Computed properties of Ca2PdRh3Ge2P2 (C2)

This crystal was modelled from CaRh2GeP (I4mm) by replacing 25% of the Rh by Pd in an ordered pattern.

VASP relaxed the cell in r2SCAN, with PBE PAW potentials (P, Ca_sv, Ge_d, Rh_pv, Pd), a 500 eV cutoff, Gaussian smearing of 0.1 eV. A copy was also relaxed with the machine-learned potential MACE-MPA-0 and BEEF-vdW (VASP).

Computing times, on virtual CPUs of a shared Intel Xeon server
Method | k-points | One run
r2SCAN (VASP) | 7×6×7 | 4.8 min on 6 CPUs
BEEF-vdW (VASP) | 7×6×7 | 3.3 min on 8 CPUs
MACE-MPA-0 | n/a | under 1 s on 1 CPU
One run is the wall time to compute the 10-atom cell from scratch, at fixed geometry with those k-points, plus any analysis of its bands, orbitals and charges, which differs between methods.

The formation energy's elemental references include orthorhombic P. BEEF-vdW is a GGA with nonlocal correlation for dispersion forces, fitted with surface chemistry in mind. The density of states is a broadened average over interpolated bands, and can be 20% or more from the value at the Fermi level itself.

data_Ca2PdRh3Ge2P2
_symmetry_space_group_name_H-M 'C2'
_symmetry_Int_Tables_number 5
_cell_length_a 5.788
_cell_length_b 10.108
_cell_length_c 5.797
_cell_angle_alpha 90
_cell_angle_beta 90.4
_cell_angle_gamma 90
loop_
_atom_site_label
_atom_site_fract_x
_atom_site_fract_y
_atom_site_fract_z
P1 0.2549 0.1287 0.7443
Ca1 0.2504 0.2495 0.2483
Ge1 0.2471 0.3701 0.7451
Pd1 0 0.0063 0
Rh1 0 0.5075 0.5
Rh2 0 0.509 0
Rh3 0 0.0095 0.5

Property | Method and value
Formation energy (eV/atom) | r2SCAN gives −0.927, MACE-MPA-0 gives −0.884, BEEF-vdW gives −0.813
Volume per atom (Å³) | r2SCAN gives 16.96, MACE-MPA-0 gives 17.31, BEEF-vdW gives 17.53
Bulk modulus (GPa) | MACE-MPA-0 gives 92
Density of states within 0.4 eV of E_F (states/eV per atom) | r2SCAN gives 0.51, BEEF-vdW gives 0.57

It has no band gap in r2SCAN.

At 0 K, MACE-MPA-0 finds no imaginary vibration in a supercell of 80 atoms. Its r2SCAN energy of mixing from CaRh2GeP and CaPd2GeP in the I4mm structure is +20 meV/atom.